Computed properties of CsLaCl4 (R-3m)

CsLaCl4 was derived from CsLuCl4 (R-3m; itself made from BaF2 by substitution) by replacing Lu by La.

Method
PBEsol: plane-wave DFT (VASP), gave the structure
SevenNet-l3i5: machine-learned potential, relaxed for itself
r2SCAN: meta-GGA DFT (GPAW), at the PBEsol geometry

Computing times, on virtual CPUs of a shared server
Method | k-points | One run
PBEsol (VASP) | 6×6×6 | not given
r2SCAN (GPAW) | 6×6×6 | 32 min on 2 CPUs
HSE06@PBE (GPAW) | 3×3×3 | 3.9 min on 2 CPUs
SevenNet-l3i5 | n/a | under 1 s on 1 CPU
One run is the wall time to compute the 6-atom cell from scratch, at fixed geometry with those k-points, plus any analysis of its bands, orbitals and charges, which differs between methods.

A review of the runs doubts the band gap from HSE06@PBE (GPAW), as the k-points may have missed a band edge, or a crossing of bands.

Structure
The crystal is trigonal (R-3m). Its primitive cell in extended XYZ format, in Å:
6
Lattice="2.5126 4.352 0 -2.5126 4.352 0 0 -2.9013 8.9283" pbc="T T T"
Cl 0 2.901 0.67
Cl 0 0 2.733
Cl 0 5.803 6.195
Cl 0 2.901 8.258
Cs 0 2.901 4.464
La 0 0 0

Cs has 8 Cl at 3.38 to 3.79 Å; La has 8 Cl at 2.73 to 2.98 Å.

Properties
Property | Method and value
Band gap (eV) | PBEsol gives 4.29, r2SCAN gives 4.86
Formation energy (eV/atom) | PBEsol gives −2.323, SevenNet-l3i5 gives −2.319
Volume per atom (Å³) | PBEsol gives 32.54, SevenNet-l3i5 gives 34.87
Bulk modulus (GPa) | PBEsol gives 24, SevenNet-l3i5 gives 19
Shear modulus (GPa) | PBEsol gives 10, SevenNet-l3i5 gives 7

In PBEsol the gap is direct; the valence edge is mainly Cl p; the conduction edge is mainly La f.

Stability
At 0 K, SevenNet-l3i5 finds no imaginary vibration in a supercell of 24 atoms.